Tetragonal Au3Ag2 from first principles

The starting structure is a calculated one from the Alexandria database (agm003286963).

The geometry is from r2SCAN (our DFT code, 500 eV cutoff) under symmetry constraints. Values from PBEsol (our DFT code) and the machine-learned potential PET-OMAD-S follow a separate relaxation.

Computing times, on virtual CPUs of a shared AMD EPYC server
Method | k-points | One run
r2SCAN (our DFT code) | 5×5×8 | 61 s on 1 CPU
r2SCAN (VASP) | 5×5×8 | not given
PBEsol (our DFT code) | 5×5×8 | 44 s on 1 CPU
r2SCAN+D3(BJ)+SOC (our DFT code) | 5×5×8 | 64 s on 2 CPUs
HSE06 (our DFT code) | 5×5×8 | 49 s on 8 CPUs
PET-OMAD-S | n/a | under 1 s on 1 CPU
One run is the wall time to compute the 10-atom cell from scratch, at fixed geometry with those k-points, plus any analysis of its bands, orbitals and charges, which differs between methods.

The density of states is a broadened average over interpolated bands, and can be 20% or more from the value at the Fermi level itself.

data_Au3Ag2
_symmetry_space_group_name_H-M 'P4/m'
_symmetry_Int_Tables_number 83
_cell_length_a 6.491
_cell_length_b 6.491
_cell_length_c 4.127
_cell_angle_alpha 90
_cell_angle_beta 90
_cell_angle_gamma 90
loop_
_atom_site_label
_atom_site_fract_x
_atom_site_fract_y
_atom_site_fract_z
Ag1 0.2003 0.4008 0
Au1 0 0 0
Au2 0.5 0.5 0.5
Au3 0.3009 0.1004 0.5

At 0 K, PBEsol finds no imaginary vibration at the zone centre.

Formation energy (eV/atom): r2SCAN gives −0.073, PBEsol gives −0.058, PET-OMAD-S gives −0.049
Volume per atom (Å³): r2SCAN gives 17.38, PBEsol gives 16.81, PET-OMAD-S gives 16.81
Bulk modulus (GPa): PBEsol gives 153, PET-OMAD-S gives 137
Density of states at E_F (states/eV per atom): r2SCAN gives 0.24, PBEsol gives 0.25
Highest phonon at Γ (cm⁻¹): PBEsol gives 164, PET-OMAD-S gives 154

It has no band gap in r2SCAN. It has none in HSE06 either.

A sample of this composition has been made, with a cell that fits Fm-3m (McKeehan, 1922).